Relaxed structures: Hf3ZrN4

In Hf3ZrN4, one N atom in 16 (next to 2 Hf and 4 Zr) was replaced by B, C or O. All runs used one cell of 32 atoms, in which the atoms and the lattice relaxed.

B substituting for N (next to 2 Hf and 4 Zr) in Hf3ZrN4 (P4/mmm), 1 in 16, relaxed in r2SCAN (VASP):
{"group": "I4/mmm", "cell": {"a": 6.43, "c": 18.222}, "sites": [["B", "2a", 0, 0, 0], ["Hf", "4e", 0, 0, 0.1243], ["Hf", "4e", 0, 0, 0.377], ["Hf", "8f", 0.25, 0.25, 0.25], ["Hf", "8g", 0, 0.5, 0.1247], ["N", "2b", 0, 0, 0.5], ["N", "4c", 0, 0.5, 0], ["N", "4d", 0, 0.5, 0.25], ["N", "4e", 0, 0, 0.2516], ["N", "16m", 0.248, 0.248, 0.3724], ["Zr", "8h", 0.2494, 0.2494, 0]]}

B substituting for N (next to 2 Hf and 4 Zr) in Hf3ZrN4 (P4/mmm), 1 in 16, relaxed in PBEsol (VASP):
{"group": "I4/mmm", "cell": {"a": 6.395, "c": 18.123}, "sites": [["B", "2a", 0, 0, 0], ["Hf", "4e", 0, 0, 0.1254], ["Hf", "4e", 0, 0, 0.3763], ["Hf", "8f", 0.25, 0.25, 0.25], ["Hf", "8g", 0, 0.5, 0.1247], ["N", "2b", 0, 0, 0.5], ["N", "4c", 0, 0.5, 0], ["N", "4d", 0, 0.5, 0.25], ["N", "4e", 0, 0, 0.2515], ["N", "16m", 0.2485, 0.2485, 0.373], ["Zr", "8h", 0.2494, 0.2494, 0.5]]}

C substituting for N (next to 2 Hf and 4 Zr) in Hf3ZrN4 (P4/mmm), 1 in 16, relaxed in r2SCAN (VASP):
{"group": "I4/mmm", "cell": {"a": 6.414, "c": 18.184}, "sites": [["C", "2a", 0, 0, 0], ["Hf", "4e", 0, 0, 0.1232], ["Hf", "4e", 0, 0, 0.3767], ["Hf", "8f", 0.25, 0.25, 0.25], ["Hf", "8g", 0, 0.5, 0.1247], ["N", "2b", 0, 0, 0.5], ["N", "4c", 0, 0.5, 0], ["N", "4d", 0, 0.5, 0.25], ["N", "4e", 0, 0, 0.2509], ["N", "16m", 0.2491, 0.2491, 0.3728], ["Zr", "8h", 0.2481, 0.2481, 0]]}

C substituting for N (next to 2 Hf and 4 Zr) in Hf3ZrN4 (P4/mmm), 1 in 16, relaxed in PBEsol (VASP):
{"group": "I4/mmm", "cell": {"a": 6.379, "c": 18.087}, "sites": [["C", "2a", 0, 0, 0], ["Hf", "4e", 0, 0, 0.1239], ["Hf", "4e", 0, 0, 0.3762], ["Hf", "8f", 0.25, 0.25, 0.25], ["Hf", "8g", 0, 0.5, 0.1248], ["N", "2b", 0, 0, 0.5], ["N", "4c", 0, 0.5, 0], ["N", "4d", 0, 0.5, 0.25], ["N", "4e", 0, 0, 0.2509], ["N", "16m", 0.2494, 0.2494, 0.3733], ["Zr", "8h", 0.2487, 0.2487, 0]]}

O substituting for N (next to 2 Hf and 4 Zr) in Hf3ZrN4 (P4/mmm), 1 in 16, relaxed in r2SCAN (VASP):
{"group": "I4/mmm", "cell": {"a": 6.406, "c": 18.142}, "sites": [["Hf", "4e", 0, 0, 0.1287], ["Hf", "4e", 0, 0, 0.3746], ["Hf", "8f", 0.25, 0.25, 0.25], ["Hf", "8g", 0, 0.5, 0.1232], ["N", "2b", 0, 0, 0.5], ["N", "4c", 0, 0.5, 0], ["N", "4d", 0, 0.5, 0.25], ["N", "4e", 0, 0, 0.2495], ["N", "16m", 0.249, 0.249, 0.1268], ["O", "2a", 0, 0, 0], ["Zr", "8h", 0.2428, 0.2428, 0.5]]}

O substituting for N (next to 2 Hf and 4 Zr) in Hf3ZrN4 (P4/mmm), 1 in 16, relaxed in PBEsol (VASP):
{"group": "I4/mmm", "cell": {"a": 6.372, "c": 18.04}, "sites": [["Hf", "4e", 0, 0, 0.1282], ["Hf", "4e", 0, 0, 0.3746], ["Hf", "8f", 0.25, 0.25, 0.25], ["Hf", "8g", 0, 0.5, 0.1236], ["N", "2b", 0, 0, 0.5], ["N", "4c", 0, 0.5, 0], ["N", "4d", 0, 0.5, 0.25], ["N", "4e", 0, 0, 0.2495], ["N", "16m", 0.2492, 0.2492, 0.1265], ["O", "2a", 0, 0, 0], ["Zr", "8h", 0.2437, 0.2437, 0.5]]}
